Relaxed structures: Cd2Zn4S5Se

One point defect at a time was put into Cd2Zn4S5Se: Se-on-S antisite (site 4 of 5); Cd vacancy (next to 2 S and 2 Se); Zn-on-Cd antisite (next to 4 S). The perfect cell has 36 atoms. Its lattice was held, and the atoms relaxed.

Cd2Zn4S5Se (Cm), relaxed in HSE06:
{"group": "Cm", "cell": {"a": 14.788, "b": 3.954, "c": 9.485, "beta": 105.72}, "sites": [["Cd", "2a", 0.0553, 0.5, 0.1082], ["Cd", "2a", 0.2267, 0, 0.4359], ["S", "2a", 0.0103, 0, 0.6557], ["S", "2a", 0.0628, 0, 0.2719], ["S", "2a", 0.1871, 0.5, 0.9834], ["S", "2a", 0.3547, 0, 0.3076], ["S", "2a", 0.3983, 0, 0.9207], ["Se", "2a", 0.2347, 0.5, 0.6149], ["Zn", "2a", 0.1039, 0.5, 0.7291], ["Zn", "2a", 0.2809, 0, 0.0477], ["Zn", "2a", 0.3914, 0.5, 0.7818], ["Zn", "2a", 0.4442, 0.5, 0.3931]]}

Cd2Zn4S5Se (Cm), relaxed in PBEsol:
{"group": "Cm", "cell": {"a": 14.634, "b": 3.899, "c": 9.375, "beta": 105.91}, "sites": [["Cd", "2a", 0.056, 0.5, 0.1079], ["Cd", "2a", 0.2272, 0, 0.4348], ["S", "2a", 0.0098, 0, 0.6559], ["S", "2a", 0.0621, 0, 0.2729], ["S", "2a", 0.1876, 0.5, 0.9831], ["S", "2a", 0.3551, 0, 0.3068], ["S", "2a", 0.3981, 0, 0.9204], ["Se", "2a", 0.2342, 0.5, 0.6159], ["Zn", "2a", 0.1032, 0.5, 0.7291], ["Zn", "2a", 0.2812, 0, 0.0474], ["Zn", "2a", 0.3916, 0.5, 0.7819], ["Zn", "2a", 0.444, 0.5, 0.3939]]}

Cd2Zn4S5Se (Cm), relaxed in r2SCAN:
{"group": "Cm", "cell": {"a": 14.743, "b": 3.927, "c": 9.446, "beta": 105.91}, "sites": [["Cd", "2a", 0.0559, 0.5, 0.1078], ["Cd", "2a", 0.2273, 0, 0.4352], ["S", "2a", 0.0097, 0, 0.6561], ["S", "2a", 0.0621, 0, 0.2731], ["S", "2a", 0.1877, 0.5, 0.9831], ["S", "2a", 0.3552, 0, 0.3068], ["S", "2a", 0.3979, 0, 0.9201], ["Se", "2a", 0.2341, 0.5, 0.616], ["Zn", "2a", 0.1035, 0.5, 0.7291], ["Zn", "2a", 0.2814, 0, 0.0472], ["Zn", "2a", 0.3911, 0.5, 0.7816], ["Zn", "2a", 0.4442, 0.5, 0.3937]]}

A neutral Se-on-S antisite (site 4 of 5) in Cd2Zn4S5Se (Cm), 36-atom cell, relaxed in HSE06:
36
Lattice="-7.3938 -5.9303 0.0066 7.3938 -5.9303 -0.0066 -2.5611 0 9.133" pbc="T T T"
Zn -3.374 -5.93 0.438
Zn 4.077 -7.974 0.452
Zn 4.077 -3.887 0.452
Cd 0.551 -9.879 0.992
Cd 0.46 -5.93 1.027
Cd 0.551 -1.981 0.992
S 0.218 -7.921 2.501
S -7.16 -5.93 2.486
S 0.218 -3.94 2.501
S -2.928 -9.878 2.822
S -2.938 -5.93 2.811
S -2.928 -1.982 2.822
Zn -1.844 -7.91 3.601
Zn 5.569 -5.93 3.585
Zn -1.844 -3.951 3.601
Cd 2.238 -7.907 3.969
Cd -5.161 -5.93 3.986
Cd 2.238 -3.954 3.969
Se -5.498 -7.911 5.616
Se 1.905 -5.93 5.599
Se -5.498 -3.95 5.616
S -1.534 -7.915 5.978
S -8.923 -5.93 5.996
S -1.534 -3.945 5.978
Zn -0.349 -5.93 6.582
Zn -0.328 -9.886 6.653
Zn -0.328 -1.974 6.653
Zn -3.606 -7.901 7.136
Zn 3.782 -5.93 7.138
Zn -3.606 -3.959 7.136
S -3.84 -9.873 8.406
S -3.884 -5.93 8.402
S -3.84 -1.987 8.406
S -7.144 -7.893 8.982
Se 0.241 -5.93 8.989
S -7.144 -3.967 8.982

A neutral Se-on-S antisite (site 4 of 5) in Cd2Zn4S5Se (Cm), 36-atom cell, relaxed in PBEsol:
36
Lattice="-7.3169 -5.8488 0.0174 7.3169 -5.8488 -0.0174 -2.5479 0 9.0226" pbc="T T T"
Zn 4.043 -7.867 0.438
Zn -3.334 -5.849 0.435
Zn 4.043 -3.83 0.438
Cd 0.558 -9.742 0.977
Cd 0.462 -5.849 1.012
Cd 0.558 -1.955 0.977
S 0.199 -7.813 2.48
S -7.101 -5.849 2.474
S 0.199 -3.885 2.48
S -2.894 -9.743 2.784
S -2.905 -5.849 2.773
S -2.894 -1.954 2.784
Zn 5.501 -5.849 3.539
Zn -1.837 -7.801 3.566
Zn -1.837 -3.897 3.566
Cd 2.219 -7.796 3.904
Cd -5.103 -5.849 3.935
Cd 2.219 -3.902 3.904
Se 1.867 -5.849 5.537
Se -5.459 -7.804 5.562
Se -5.459 -3.894 5.562
S -1.535 -7.807 5.908
S -8.847 -5.849 5.935
S -1.535 -3.89 5.908
Zn -0.365 -5.849 6.497
Zn -0.344 -9.751 6.569
Zn -0.344 -1.947 6.569
Zn 3.735 -5.849 7.046
Zn -3.577 -7.793 7.054
Zn -3.577 -3.905 7.054
S -3.812 -9.737 8.304
S -3.86 -5.849 8.299
S -3.812 -1.96 8.304
S -7.076 -7.785 8.877
Se 0.232 -5.849 8.873
S -7.076 -3.913 8.877

A neutral Se-on-S antisite (site 4 of 5) in Cd2Zn4S5Se (Cm), 36-atom cell, relaxed in r2SCAN:
36
Lattice="-7.3715 -5.891 0.0178 7.3715 -5.891 -0.0178 -2.5672 0 9.0903" pbc="T T T"
Zn 4.074 -7.922 0.44
Zn -3.355 -5.891 0.436
Zn 4.074 -3.86 0.44
Cd 0.559 -9.813 0.983
Cd 0.463 -5.891 1.018
Cd 0.559 -1.969 0.983
S 0.2 -7.869 2.5
S -7.155 -5.891 2.494
S 0.2 -3.913 2.5
S -2.914 -9.813 2.805
S -2.925 -5.891 2.794
S -2.914 -1.969 2.805
Zn -1.845 -7.857 3.591
Zn 5.546 -5.891 3.564
Zn -1.845 -3.925 3.591
Cd 2.237 -7.853 3.938
Cd 2.237 -3.929 3.938
Cd -5.141 -5.891 3.968
Se -5.501 -7.86 5.605
Se 1.88 -5.891 5.578
Se -5.501 -3.922 5.605
S -1.549 -7.863 5.954
S -8.914 -5.891 5.982
S -1.549 -3.919 5.954
Zn -0.364 -5.891 6.548
Zn -0.343 -9.82 6.619
Zn -0.343 -1.961 6.619
Zn -3.61 -7.849 7.104
Zn 3.757 -5.891 7.096
Zn -3.61 -3.933 7.104
S -3.844 -9.808 8.364
S -3.89 -5.891 8.358
S -3.844 -1.974 8.364
S -7.126 -7.841 8.944
Se 0.233 -5.891 8.942
S -7.126 -3.941 8.944

A neutral Cd vacancy (next to 2 S and 2 Se) in Cd2Zn4S5Se (Cm), 36-atom cell, relaxed in HSE06:
35
Lattice="-7.3938 -5.9303 0.0066 7.3938 -5.9303 -0.0066 -2.5611 0 9.133" pbc="T T T"
Zn -3.387 -5.885 0.423
Zn 4.007 -3.999 0.416
Zn 4.044 -7.907 0.594
Cd 0.48 -9.781 0.977
Cd 0.48 -6.033 0.977
Cd 0.616 -1.977 1.115
S -7.158 -5.854 2.516
S 0.235 -4.03 2.51
S 0.308 -7.907 2.555
S -2.918 -9.931 2.804
S -2.918 -5.883 2.804
S -3.024 -1.977 2.908
Zn -1.773 -7.907 3.474
Zn 5.536 -6.043 3.591
Zn -1.858 -3.841 3.597
Cd -5.131 -5.884 3.89
Cd 2.263 -3.999 3.883
Se -5.518 -7.907 5.543
Se 1.917 -6.692 5.558
Se -5.477 -3.191 5.565
S -1.622 -7.907 5.949
S -8.862 -5.892 6.013
S -1.468 -3.992 6.006
Zn -0.329 -9.752 6.681
Zn -0.329 -6.062 6.681
Zn -0.35 -1.977 6.68
Zn -3.659 -7.907 7.128
Zn 3.809 -6.059 7.144
Zn -3.585 -3.825 7.15
S -3.919 -9.945 8.317
S -3.919 -5.869 8.317
S -3.793 -1.977 8.563
S -7.12 -7.907 8.998
S 0.23 -5.964 8.977
S -7.164 -3.92 8.983

A neutral Cd vacancy (next to 2 S and 2 Se) in Cd2Zn4S5Se (Cm), 36-atom cell, relaxed in PBEsol:
35
Lattice="-7.3169 -5.8488 0.0174 7.3169 -5.8488 -0.0174 -2.5479 0 9.0226" pbc="T T T"
Zn -3.354 -5.801 0.436
Zn 3.962 -3.947 0.418
Zn 4.014 -7.798 0.575
Cd 0.474 -9.636 0.956
Cd 0.474 -5.961 0.956
Cd 0.65 -1.95 1.114
S -7.095 -5.767 2.501
S 0.222 -3.981 2.483
S 0.309 -7.798 2.57
S -2.904 -9.797 2.779
S -2.904 -5.8 2.779
S -3.04 -1.95 2.89
Zn -1.785 -7.798 3.446
Zn 5.471 -5.956 3.525
Zn -1.846 -3.792 3.542
Cd -5.095 -5.651 3.915
Cd 2.222 -4.097 3.897
Se -5.468 -7.798 5.441
Se 1.895 -6.542 5.462
Se -5.422 -3.206 5.48
S -1.613 -7.798 5.875
S -8.776 -5.815 5.941
S -1.459 -3.933 5.923
Zn -0.333 -9.633 6.582
Zn -0.333 -5.964 6.582
Zn -0.327 -1.95 6.58
Zn -3.647 -7.798 7.025
Zn 3.77 -5.968 7.042
Zn -3.547 -3.78 7.06
S -3.901 -9.805 8.214
S -3.901 -5.792 8.214
S -3.758 -1.95 8.464
S -7.043 -7.798 8.886
S 0.219 -5.888 8.857
S -7.098 -3.86 8.875

A neutral Cd vacancy (next to 2 S and 2 Se) in Cd2Zn4S5Se (Cm), 36-atom cell, relaxed in r2SCAN:
35
Lattice="-7.3715 -5.891 0.0178 7.3715 -5.891 -0.0178 -2.5672 0 9.0903" pbc="T T T"
Zn -3.376 -5.843 0.431
Zn 3.995 -3.975 0.413
Zn 4.044 -7.855 0.578
Cd 0.474 -9.711 0.96
Cd 0.474 -5.999 0.96
Cd 0.656 -1.964 1.129
S -7.145 -5.808 2.526
S 0.227 -4.01 2.508
S 0.29 -7.855 2.566
S -2.925 -9.868 2.795
S -2.925 -5.842 2.795
S -3.033 -1.964 2.897
Zn -1.796 -7.855 3.463
Zn 5.516 -5.998 3.548
Zn -1.856 -3.821 3.566
Cd -5.127 -5.707 3.937
Cd 2.244 -4.111 3.919
Se -5.511 -7.855 5.484
Se 1.906 -6.611 5.529
Se -5.466 -3.208 5.547
S -1.632 -7.855 5.922
S -8.844 -5.857 5.989
S -1.472 -3.961 5.971
Zn -0.351 -9.697 6.641
Zn -0.351 -6.012 6.641
Zn -0.328 -1.964 6.63
Zn -3.68 -7.855 7.074
Zn 3.804 -6.019 7.105
Zn -3.568 -3.8 7.123
S -3.934 -9.879 8.266
S -3.934 -5.831 8.266
S -3.781 -1.964 8.533
S 0.221 -5.928 8.923
S -7.15 -3.89 8.94
S -7.094 -7.855 8.951

A neutral Zn-on-Cd antisite (next to 4 S) in Cd2Zn4S5Se (Cm), 36-atom cell, relaxed in HSE06:
36
Lattice="-7.3938 -5.9303 0.0066 7.3938 -5.9303 -0.0066 -2.5611 0 9.133" pbc="T T T"
Zn 3.99 -7.89 0.444
Zn -3.321 -5.93 0.44
Zn 3.99 -3.97 0.444
Cd 0.536 -9.864 0.986
Zn 0.517 -5.93 0.993
Cd 0.536 -1.996 0.986
S 0.255 -7.795 2.385
S 0.255 -4.066 2.385
S -7.158 -5.93 2.481
S -2.929 -9.877 2.817
S -2.938 -5.93 2.812
S -2.929 -1.984 2.817
Zn -1.799 -7.891 3.559
Zn 5.564 -5.93 3.584
Zn -1.799 -3.97 3.559
Cd 2.215 -7.894 3.964
Cd -5.159 -5.93 3.987
Cd 2.215 -3.967 3.964
Se -5.484 -7.912 5.622
Se 1.874 -5.93 5.63
Se -5.484 -3.949 5.622
S -1.52 -7.912 5.975
S -8.92 -5.93 5.997
S -1.52 -3.949 5.975
Zn -0.324 -9.885 6.657
Zn -0.355 -5.93 6.695
Zn -0.324 -1.976 6.657
Zn 3.783 -5.93 7.135
Zn -3.593 -7.904 7.163
Zn -3.593 -3.956 7.163
S -3.887 -9.892 8.421
S -3.887 -1.968 8.421
S -3.753 -5.93 8.491
S -7.138 -7.896 8.985
S -7.138 -3.964 8.985
S 0.112 -5.93 9.052

A neutral Zn-on-Cd antisite (next to 4 S) in Cd2Zn4S5Se (Cm), 36-atom cell, relaxed in PBEsol:
36
Lattice="-7.3169 -5.8488 0.0174 7.3169 -5.8488 -0.0174 -2.5479 0 9.0226" pbc="T T T"
Zn 3.95 -7.779 0.429
Zn -3.278 -5.849 0.433
Zn 3.95 -3.919 0.429
Cd 0.54 -9.73 0.972
Zn 0.515 -5.849 0.977
Cd 0.54 -1.968 0.972
S 0.242 -7.683 2.357
S 0.242 -4.014 2.357
S -7.099 -5.849 2.471
S -2.895 -9.741 2.78
S -2.902 -5.849 2.773
S -2.895 -1.957 2.78
Zn -1.784 -7.784 3.522
Zn 5.495 -5.849 3.539
Zn -1.784 -3.914 3.522
Cd 2.196 -7.785 3.903
Cd -5.098 -5.849 3.934
Cd 2.196 -3.912 3.903
Se -5.445 -7.802 5.568
Se 1.834 -5.849 5.567
Se -5.445 -3.895 5.568
S -1.521 -7.803 5.902
S -8.845 -5.849 5.937
S -1.521 -3.894 5.902
Zn -0.34 -9.749 6.574
Zn -0.371 -5.849 6.615
Zn -0.34 -1.948 6.574
Zn 3.735 -5.849 7.042
Zn -3.564 -7.796 7.08
Zn -3.564 -3.902 7.08
S -3.864 -9.757 8.321
S -3.864 -1.941 8.321
S -3.723 -5.849 8.389
S -7.07 -7.787 8.881
S 0.094 -5.849 8.942
S -7.07 -3.911 8.881

A neutral Zn-on-Cd antisite (next to 4 S) in Cd2Zn4S5Se (Cm), 36-atom cell, relaxed in r2SCAN:
36
Lattice="-7.3715 -5.891 0.0178 7.3715 -5.891 -0.0178 -2.5672 0 9.0903" pbc="T T T"
Zn 3.982 -7.835 0.432
Zn -3.298 -5.891 0.436
Zn 3.982 -3.946 0.432
Cd 0.542 -9.8 0.977
Zn 0.515 -5.891 0.985
Cd 0.542 -1.982 0.977
S 0.242 -7.736 2.374
S 0.242 -4.046 2.374
S -7.152 -5.891 2.492
S -2.915 -9.811 2.802
S -2.922 -5.891 2.794
S -2.915 -1.971 2.802
Zn -1.794 -7.839 3.546
Zn -1.794 -3.943 3.546
Zn 5.54 -5.891 3.564
Cd 2.212 -7.841 3.935
Cd 2.212 -3.941 3.935
Cd -5.135 -5.891 3.968
Se -5.486 -7.858 5.612
Se 1.845 -5.891 5.61
Se -5.486 -3.924 5.612
S -1.533 -7.86 5.948
S -1.533 -3.922 5.948
S -8.913 -5.891 5.984
Zn -0.338 -9.82 6.624
Zn -0.338 -1.962 6.624
Zn -0.373 -5.891 6.665
Zn -3.595 -7.853 7.131
Zn 3.756 -5.891 7.092
Zn -3.595 -3.929 7.131
S -3.895 -9.828 8.381
S -3.895 -1.954 8.381
S -3.751 -5.891 8.451
S -7.12 -7.842 8.947
S -7.12 -3.94 8.947
S 0.093 -5.891 9.01
